Relaxed structures: C2H4O2

In C2H4O2, every O atom was replaced by S, Se or Te. Each began in the structure of C2H4O2, and the atoms and the lattice relaxed within its symmetry.

C2H4O2 (Pna21), relaxed in rVV10:
{"group": "Pna2_1", "cell": {"a": 12.984, "b": 3.824, "c": 5.764}, "sites": [["C", "4a", 0.0878, 0.1096, 0.8624], ["C", "4a", 0.1636, 0.1956, 0.6747], ["H", "4a", 0.0262, 0.9463, 0.7896], ["H", "4a", 0.0513, 0.3493, 0.9267], ["H", "4a", 0.126, 0.9692, 0.0033], ["H", "4a", 0.1793, 0.4477, 0.3837], ["O", "4a", 0.1241, 0.3876, 0.5037], ["O", "4a", 0.2451, 0.599, 0.1715]]}

C2H4O2 (Pna21), relaxed in r2SCAN+D3(BJ):
{"group": "Pna2_1", "cell": {"a": 13.155, "b": 3.819, "c": 5.651}, "sites": [["C", "4a", 0.0899, 0.1116, 0.8638], ["C", "4a", 0.1645, 0.1943, 0.6736], ["H", "4a", 0.0286, 0.9544, 0.789], ["H", "4a", 0.0556, 0.352, 0.9297], ["H", "4a", 0.1268, 0.9686, 0.0058], ["H", "4a", 0.1812, 0.446, 0.3821], ["O", "4a", 0.1268, 0.388, 0.5022], ["O", "4a", 0.2469, 0.5922, 0.1696]]}

C2H4O2 (Pna21), relaxed in HSE06+D3(BJ):
{"group": "Pna2_1", "cell": {"a": 13.127, "b": 3.943, "c": 5.746}, "sites": [["C", "4a", 0.0892, 0.1113, 0.8577], ["C", "4a", 0.1655, 0.2039, 0.6771], ["H", "4a", 0.0303, 0.9542, 0.7786], ["H", "4a", 0.0519, 0.3391, 0.9226], ["H", "4a", 0.1255, 0.9735, 0.9984], ["H", "4a", 0.1817, 0.4539, 0.3921], ["O", "4a", 0.128, 0.3873, 0.5076], ["O", "4a", 0.245, 0.6184, 0.1814]]}

C2H4S2 (Pna21), relaxed in rVV10:
{"group": "Pna2_1", "cell": {"a": 12.22, "b": 3.983, "c": 8.861}, "sites": [["C", "4a", 0.1014, 0.1259, 0.8333], ["C", "4a", 0.1653, 0.1983, 0.692], ["H", "4a", 0.013, 0.107, 0.8123], ["H", "4a", 0.1156, 0.3301, 0.9152], ["H", "4a", 0.1306, 0.8958, 0.8879], ["H", "4a", 0.1605, 0.4416, 0.4436], ["S", "4a", 0.0846, 0.3917, 0.5559], ["S", "4a", 0.2028, 0.6115, 0.1754]]}

C2H4S2 (Pna21), relaxed in r2SCAN+D3(BJ):
{"group": "Pna2_1", "cell": {"a": 12.297, "b": 4.009, "c": 8.874}, "sites": [["C", "4a", 0.1012, 0.1216, 0.8311], ["C", "4a", 0.1653, 0.2043, 0.6928], ["H", "4a", 0.0141, 0.1017, 0.8086], ["H", "4a", 0.114, 0.3184, 0.9148], ["H", "4a", 0.1308, 0.8924, 0.8822], ["H", "4a", 0.1624, 0.4556, 0.4505], ["S", "4a", 0.0862, 0.398, 0.5583], ["S", "4a", 0.2042, 0.6258, 0.1774]]}

C2H4S2 (Pna21), relaxed in HSE06+D3(BJ):
{"group": "Pna2_1", "cell": {"a": 12.428, "b": 4.044, "c": 8.79}, "sites": [["C", "4a", 0.103, 0.1276, 0.8332], ["C", "4a", 0.1657, 0.1965, 0.6921], ["H", "4a", 0.0174, 0.0955, 0.8103], ["H", "4a", 0.1127, 0.3366, 0.911], ["H", "4a", 0.1343, 0.9118, 0.8922], ["H", "4a", 0.1625, 0.4325, 0.4454], ["S", "4a", 0.0878, 0.3826, 0.5555], ["S", "4a", 0.2062, 0.6116, 0.1759]]}

C2H4Se2 (Pna21), relaxed in rVV10:
{"group": "Pna2_1", "cell": {"a": 12.79, "b": 4.037, "c": 9.269}, "sites": [["C", "4a", 0.1068, 0.133, 0.8334], ["C", "4a", 0.1638, 0.2111, 0.6963], ["H", "4a", 0.0238, 0.0725, 0.8151], ["H", "4a", 0.1102, 0.3514, 0.9053], ["H", "4a", 0.1445, 0.9301, 0.8928], ["H", "4a", 0.1538, 0.4788, 0.4401], ["Se", "4a", 0.0754, 0.4172, 0.5594], ["Se", "4a", 0.1981, 0.6317, 0.1733]]}

C2H4Se2 (Pna21), relaxed in r2SCAN+D3(BJ):
{"group": "Pna2_1", "cell": {"a": 12.868, "b": 4.087, "c": 9.261}, "sites": [["C", "4a", 0.1059, 0.1329, 0.8316], ["C", "4a", 0.1633, 0.2122, 0.6965], ["H", "4a", 0.0231, 0.0907, 0.8128], ["H", "4a", 0.1136, 0.3397, 0.9063], ["H", "4a", 0.1398, 0.9229, 0.8866], ["H", "4a", 0.1563, 0.478, 0.4463], ["Se", "4a", 0.0778, 0.4144, 0.5604], ["Se", "4a", 0.2012, 0.6344, 0.175]]}

C2H4Se2 (Pna21), relaxed in HSE06+D3(BJ):
{"group": "Pna2_1", "cell": {"a": 12.896, "b": 4.074, "c": 9.154}, "sites": [["C", "4a", 0.1067, 0.1323, 0.8332], ["C", "4a", 0.1635, 0.2071, 0.696], ["H", "4a", 0.0245, 0.0826, 0.8142], ["H", "4a", 0.1126, 0.3449, 0.9062], ["H", "4a", 0.1417, 0.9273, 0.8914], ["H", "4a", 0.1558, 0.4664, 0.4419], ["Se", "4a", 0.0783, 0.4059, 0.5586], ["Se", "4a", 0.202, 0.627, 0.1741]]}

C2H4Te2 (Pna21), unstable to distortion according to a learned potential, relaxed in rVV10:
{"group": "Pna2_1", "cell": {"a": 18.222, "b": 4.465, "c": 6.62}, "sites": [["C", "4a", 0.0997, 0.0933, 0.859], ["C", "4a", 0.1412, 0.278, 0.7091], ["H", "4a", 0.0635, 0.9286, 0.7847], ["H", "4a", 0.0638, 0.2365, 0.9535], ["H", "4a", 0.1373, 0.9745, 0.9612], ["H", "4a", 0.1491, 0.5885, 0.346], ["Te", "4a", 0.0809, 0.3648, 0.442], ["Te", "4a", 0.2438, 0.437, 0.7601]]}
